Computed properties of Pb3CdZnSe5 (Cm)

Pb3CdZnSe5 was derived from Pb3CdZnTe5 (Cm; itself made from PbTe by substitution) by replacing Te by Se.

Method
The geometry is from PBE (VASP, 450 eV cutoff) under symmetry constraints. Single-point runs followed with the hybrid HSE06@PBE (GPAW). Values from the machine-learned potential PET-MAD-S 1.6 follow a separate relaxation.

Computing times, on virtual CPUs of a shared server
Method | k-points | One run
PBE (VASP) | 6×6×6 | not given
GLLB-SC (GPAW) | 6×6×6 | 4.2 min on 8 CPUs
HSE06@PBE (GPAW) | 3×3×3 | 9.1 min on 4 CPUs
PET-MAD-S 1.6 | n/a | under 1 s on 1 CPU
One run is the wall time to compute the 10-atom cell from scratch, at fixed geometry with those k-points, plus any analysis of its bands, orbitals and charges, which differs between methods.

A machine-learned potential finds that this structure, once disturbed, distorts and gains at least 17 meV per atom. The HSE06@PBE k-mesh misses a band edge, which was reached by a step of 0.57 eV along the PBE bands. Spin-orbit coupling is left out of the properties listed below, though the crystal holds Pb.

Structure
The crystal is monoclinic (Cm). Its primitive cell in extended XYZ format, in Å:
10
Lattice="-4.1105 0 0 2.0552 -3.0693 6.3114 2.0552 7.4747 6.3155" pbc="T T T"
Zn 0 -1.203 5.354
Cd 0 2.767 10.358
Se -2.055 -2.876 6.078
Se 2.055 3.869 8.729
Se 0 4.024 4.769
Se 0 0.312 7.351
Se -2.055 -0.151 3.887
Pb 0 5.852 7.642
Pb 2.055 2.249 6.319
Pb 0 1.913 2.646

Properties
Band gap (eV): PBE gives 0.59, HSE06@PBE gives 1.05
Formation energy (eV/atom): PBE gives −0.500, PET-MAD-S 1.6 gives −0.633
Volume per atom (Å³): PBE gives 27.36, PET-MAD-S 1.6 gives 26.61
Harmonic-mean electron mass (m_e): PBE gives 0.185

In PBE the gap is indirect; the valence edge is mainly Se p. Local-orbital LDA in the program SIESTA has no result, as its relaxation didn't settle in 14 steps.

Stability
At 0 K, local-orbital optB88-vdW in the program CP2K finds it unstable, with imaginary vibration at the zone centre (down to 35i cm⁻¹).